Relaxed structures: Cd3PAs

In Cd3PAs, every As atom was replaced by Sb or Bi. Each began in the structure of Cd3PAs, and the atoms and the lattice relaxed within its symmetry.

Cd3PSb (Cmme), held on the lattice of Cd3PAs, relaxed in PBEsol (VASP):
{"group": "Cmme", "cell": {"a": 8.617, "b": 8.998, "c": 6.273}, "sites": [["Cd", "4g", 0, 0.25, 0.1938], ["Cd", "8l", 0.25, 0, 0.2401], ["P", "4c", 0, 0, 0], ["Sb", "4f", 0.25, 0.25, 0.5]]}
